YGaScInN4 (Pmm2)

YGaScInN4 was modelled from Y2ScInN4 (Pmmm; itself made from ScN by substitution) by replacing 50% of the Y by Ga in an ordered pattern.

How was it computed?
We optimised the atoms and lattice with plane-wave PBE in VASP, keeping the symmetry. We then ran SCAN (VASP) on the result. For comparison we relaxed it with the machine-learned potential SevenNet-0.

Computing times, on virtual CPUs of a shared server
Method | k-points | One run
PBE (VASP) | 11×8×6 | 3.9 min on 2 CPUs
SCAN (VASP) | 11×8×6 | 13 min on 1 CPU
SevenNet-0 | n/a | under 1 s on 1 CPU
One run is the wall time to compute the 8-atom cell from scratch, at fixed geometry with those k-points, plus any analysis of its bands, orbitals and charges, which differs between methods.

Where are the atoms?
The crystal is orthorhombic (Pmm2). Its primitive cell in POSCAR format:
YGaScInN4
1.0
3.2555 0 0
0 4.7198 0
0 0 6.4073
N Sc Ga Y In
4 1 1 1 1
Direct
0 0.5 0.7473
0.5 0 0.5131
0 0.5 0.2691
0.5 0 0.97
0.5 0.5 0.5165
0 0 0.7412
0 0 0.2462
0.5 0.5 0.9966

Y has 6 N at 2.36 to 2.40 Å; Sc has 6 N at 2.20 to 2.36 Å; In has 6 N at 2.28 to 2.39 Å.

What does the calculation predict?
Method | Band gap (eV) | Formation energy (eV/atom) | Volume per atom (Å³) | Harmonic-mean electron mass (m_e)
PBE | 1.57 | −0.773 | 12.31 | 0.606
SevenNet-0 | n/a | −0.840 | 12.37 | n/a
SCAN | 1.98 | n/a | n/a | n/a

In PBE the gap is indirect; the valence edge is mainly N p; the conduction edge is mainly Sc d and Y d.

What is known of its stability?
At 0 K, SevenNet-0 finds it unstable, with imaginary vibration at the zone centre (down to 151i cm⁻¹).